Relaxed structures: Fr2HfF6

In Fr2HfF6, every Fr atom was replaced by Rb or Cs. Each began in the structure of Fr2HfF6, and the atoms and the lattice relaxed within its symmetry.

Fr2HfF6 (P-3m1), relaxed in r2SCAN (our DFT code) (doubtful: two programs disagree under PBEsol):
{"group": "P-3m1", "cell": {"a": 6.509, "c": 5.068}, "sites": [["F", "6i", 0.1483, 0.2966, 0.2191], ["Fr", "2d", "1/3", "2/3", 0.6964], ["Hf", "1a", 0, 0, 0]]}

Fr2HfF6 (P-3m1), relaxed in PBEsol (our DFT code) (doubtful: two programs disagree under PBEsol):
{"group": "P-3m1", "cell": {"a": 6.45, "c": 5.095}, "sites": [["F", "6i", 0.1496, 0.2991, 0.218], ["Fr", "2d", "1/3", "2/3", 0.6957], ["Hf", "1a", 0, 0, 0]]}

Fr2HfF6 (P-3m1), relaxed in r2SCAN-L (VASP):
{"group": "P-3m1", "cell": {"a": 6.48, "c": 5.016}, "sites": [["F", "6i", 0.1486, 0.2973, 0.2209], ["Fr", "2d", "1/3", "2/3", 0.6973], ["Hf", "1a", 0, 0, 0]]}

Fr2HfF6 (P-3m1), relaxed in r2SCAN+D3(BJ)-ATM (our DFT code):
{"group": "P-3m1", "cell": {"a": 6.481, "c": 5.033}, "sites": [["F", "6i", 0.1489, 0.2978, 0.2204], ["Fr", "2d", "1/3", "2/3", 0.6974], ["Hf", "1a", 0, 0, 0]]}

Rb2HfF6 (P-3m1), relaxed in r2SCAN (our DFT code):
{"group": "P-3m1", "cell": {"a": 6.104, "c": 4.776}, "sites": [["F", "6i", 0.1584, 0.3169, 0.2301], ["Hf", "1a", 0, 0, 0], ["Rb", "2d", "1/3", "2/3", 0.6964]]}

Rb2HfF6 (P-3m1), relaxed in PBEsol (our DFT code):
{"group": "P-3m1", "cell": {"a": 6.102, "c": 4.796}, "sites": [["F", "6i", 0.1584, 0.3168, 0.2292], ["Hf", "1a", 0, 0, 0], ["Rb", "2d", "1/3", "2/3", 0.6963]]}

Rb2HfF6 (P-3m1), relaxed in r2SCAN-L (VASP):
{"group": "P-3m1", "cell": {"a": 6.07, "c": 4.736}, "sites": [["F", "6i", 0.1591, 0.3181, 0.2311], ["Hf", "1a", 0, 0, 0], ["Rb", "2d", "1/3", "2/3", 0.6982]]}

Cs2HfF6 (P-3m1), relaxed in r2SCAN (our DFT code):
{"group": "P-3m1", "cell": {"a": 6.381, "c": 4.973}, "sites": [["Cs", "2d", "1/3", "2/3", 0.6976], ["F", "6i", 0.1514, 0.3027, 0.2227], ["Hf", "1a", 0, 0, 0]]}

Cs2HfF6 (P-3m1), relaxed in r2SCAN-L (VASP):
{"group": "P-3m1", "cell": {"a": 6.35, "c": 4.939}, "sites": [["Cs", "2d", "1/3", "2/3", 0.6978], ["F", "6i", 0.1518, 0.3037, 0.2233], ["Hf", "1a", 0, 0, 0]]}

Cs2HfF6 (P-3m1), relaxed in r2SCAN+D3(BJ)-ATM (our DFT code):
{"group": "P-3m1", "cell": {"a": 6.355, "c": 4.951}, "sites": [["Cs", "2d", "1/3", "2/3", 0.6979], ["F", "6i", 0.152, 0.3039, 0.2232], ["Hf", "1a", 0, 0, 0]]}

Cs2HfF6 (P-3m1), held on the lattice of Fr2HfF6, relaxed in r2SCAN (our DFT code) (doubtful: two programs disagree under PBEsol):
{"group": "P-3m1", "cell": {"a": 6.511, "c": 5.069}, "sites": [["Cs", "2d", "1/3", "2/3", 0.6949], ["F", "6i", 0.1487, 0.2974, 0.2187], ["Hf", "1a", 0, 0, 0]]}

Cs2HfF6 (P-3m1), held on the lattice of Fr2HfF6, relaxed in PBEsol (our DFT code) (doubtful: two programs disagree under PBEsol):
{"group": "P-3m1", "cell": {"a": 6.45, "c": 5.095}, "sites": [["Cs", "2d", "1/3", "2/3", 0.6953], ["F", "6i", 0.1498, 0.2996, 0.218], ["Hf", "1a", 0, 0, 0]]}

Cs2HfF6 (P-3m1), held on the lattice of Fr2HfF6, relaxed in r2SCAN-L (VASP):
{"group": "P-3m1", "cell": {"a": 6.481, "c": 5.014}, "sites": [["Cs", "2d", "1/3", "2/3", 0.6956], ["F", "6i", 0.1491, 0.2982, 0.2204], ["Hf", "1a", 0, 0, 0]]}
